Relaxed structures: RuPt

Films of RuPt with (110) faces were cut to different thicknesses. Each has the bulk's composition, and bare surfaces. Indices refer to the conventional cell of the ordered crystal (P4/nmm). On the cubic axes of the simpler crystal in which Ru and Pt aren't told apart, (110) is of the type {100}. The in-plane lattice was held at the bulk's, and all atoms relaxed.

RuPt (P4/nmm), relaxed in r2SCAN+D3(BJ)-ATM:
{"group": "P4/nmm", "origin": 2, "cell": {"a": 2.708, "c": 7.806}, "sites": [["Pt", "2c", 0.25, 0.25, 0.3651], ["Ru", "2c", 0.25, 0.25, 0.8879]]}

The (110) surface of RuPt (P4/nmm), 3.8 Å film, relaxed in r2SCAN:
8
Lattice="7.8232 0 0 0 3.8351 0 0 0 14.9089" pbc="T T F"
Pt 4.899 0.959 6.466
Pt 2.924 2.876 6.466
Ru 1.002 0.959 6.709
Ru 6.821 2.876 6.709
Ru 6.821 0.959 8.2
Ru 1.002 2.876 8.2
Pt 2.924 0.959 8.443
Pt 4.899 2.876 8.443

The (110) surface of RuPt (P4/nmm), 3.8 Å film, relaxed in PBEsol:
8
Lattice="7.7715 0 0 0 3.8177 0 0 0 14.9089" pbc="T T F"
Pt 4.867 0.954 6.481
Pt 2.904 2.863 6.481
Ru 0.987 0.954 6.697
Ru 6.785 2.863 6.697
Ru 6.785 0.954 8.212
Ru 0.987 2.863 8.212
Pt 2.904 0.954 8.428
Pt 4.867 2.863 8.428

The (110) surface of RuPt (P4/nmm), 3.8 Å film, relaxed in r2SCAN+D3(BJ)-ATM:
8
Lattice="7.8065 0 0 0 3.8291 0 0 0 14.9089" pbc="T T F"
Pt 4.889 0.957 6.465
Pt 2.917 2.872 6.465
Ru 0.998 0.957 6.706
Ru 6.808 2.872 6.706
Ru 6.808 0.957 8.203
Ru 0.998 2.872 8.203
Pt 2.917 0.957 8.443
Pt 4.889 2.872 8.443

The (110) surface of RuPt (P4/nmm), 5.7 Å film, relaxed in r2SCAN:
12
Lattice="7.8232 0 0 0 3.8351 0 0 0 16.8179" pbc="T T F"
Pt 4.939 0.959 6.517
Pt 2.885 2.876 6.517
Ru 0.898 0.959 6.602
Ru 6.925 2.876 6.602
Pt 2.86 0.959 8.409
Ru 6.965 0.959 8.409
Ru 0.858 2.876 8.409
Pt 4.964 2.876 8.409
Ru 0.898 0.959 10.216
Ru 6.925 2.876 10.216
Pt 4.939 0.959 10.301
Pt 2.885 2.876 10.301

The (110) surface of RuPt (P4/nmm), 5.7 Å film, relaxed in PBEsol:
12
Lattice="7.7715 0 0 0 3.8177 0 0 0 16.8179" pbc="T T F"
Pt 4.903 0.954 6.525
Pt 2.868 2.863 6.525
Ru 0.897 0.954 6.608
Ru 6.874 2.863 6.608
Pt 2.846 0.954 8.409
Ru 6.908 0.954 8.409
Ru 0.864 2.863 8.409
Pt 4.925 2.863 8.409
Ru 0.897 0.954 10.21
Ru 6.874 2.863 10.21
Pt 4.903 0.954 10.293
Pt 2.868 2.863 10.293

The (110) surface of RuPt (P4/nmm), 5.7 Å film, relaxed in r2SCAN+D3(BJ)-ATM:
12
Lattice="7.8065 0 0 0 3.8291 0 0 0 16.8179" pbc="T T F"
Pt 4.927 0.957 6.517
Pt 2.879 2.872 6.517
Ru 0.896 0.957 6.602
Ru 6.91 2.872 6.602
Pt 2.855 0.957 8.409
Ru 6.948 0.957 8.409
Ru 0.858 2.872 8.409
Pt 4.951 2.872 8.409
Ru 0.896 0.957 10.216
Ru 6.91 2.872 10.216
Pt 4.927 0.957 10.301
Pt 2.879 2.872 10.301

The (110) surface of RuPt (P4/nmm), 7.6 Å film, relaxed in r2SCAN:
16
Lattice="7.8232 0 0 0 3.8351 0 0 0 18.7268" pbc="T T F"
Pt 4.946 0.959 6.505
Pt 2.877 2.876 6.505
Ru 0.93 0.959 6.605
Ru 6.893 2.876 6.605
Ru 6.95 0.959 8.334
Ru 0.873 2.876 8.334
Pt 2.864 0.959 8.41
Pt 4.96 2.876 8.41
Pt 4.96 0.959 10.317
Pt 2.864 2.876 10.317
Ru 0.873 0.959 10.393
Ru 6.95 2.876 10.393
Ru 6.893 0.959 12.122
Ru 0.93 2.876 12.122
Pt 2.877 0.959 12.222
Pt 4.946 2.876 12.222

The (110) surface of RuPt (P4/nmm), 7.6 Å film, relaxed in PBEsol:
16
Lattice="7.7715 0 0 0 3.8177 0 0 0 18.7268" pbc="T T F"
Pt 4.908 0.954 6.519
Pt 2.864 2.863 6.519
Ru 0.923 0.954 6.614
Ru 6.849 2.863 6.614
Ru 6.896 0.954 8.345
Ru 0.876 2.863 8.345
Pt 2.846 0.954 8.412
Pt 4.925 2.863 8.412
Pt 4.925 0.954 10.315
Pt 2.846 2.863 10.315
Ru 0.876 0.954 10.381
Ru 6.896 2.863 10.381
Ru 6.849 0.954 12.113
Ru 0.923 2.863 12.113
Pt 2.864 0.954 12.208
Pt 4.908 2.863 12.208

The (110) surface of RuPt (P4/nmm), 7.6 Å film, relaxed in r2SCAN+D3(BJ)-ATM:
16
Lattice="7.8065 0 0 0 3.8291 0 0 0 18.7268" pbc="T T F"
Pt 4.935 0.957 6.507
Pt 2.872 2.872 6.507
Ru 0.927 0.957 6.607
Ru 6.879 2.872 6.607
Ru 6.934 0.957 8.338
Ru 0.872 2.872 8.338
Pt 2.858 0.957 8.412
Pt 4.948 2.872 8.412
Pt 4.948 0.957 10.315
Pt 2.858 2.872 10.315
Ru 0.872 0.957 10.389
Ru 6.934 2.872 10.389
Ru 6.879 0.957 12.12
Ru 0.927 2.872 12.12
Pt 2.872 0.957 12.219
Pt 4.935 2.872 12.219
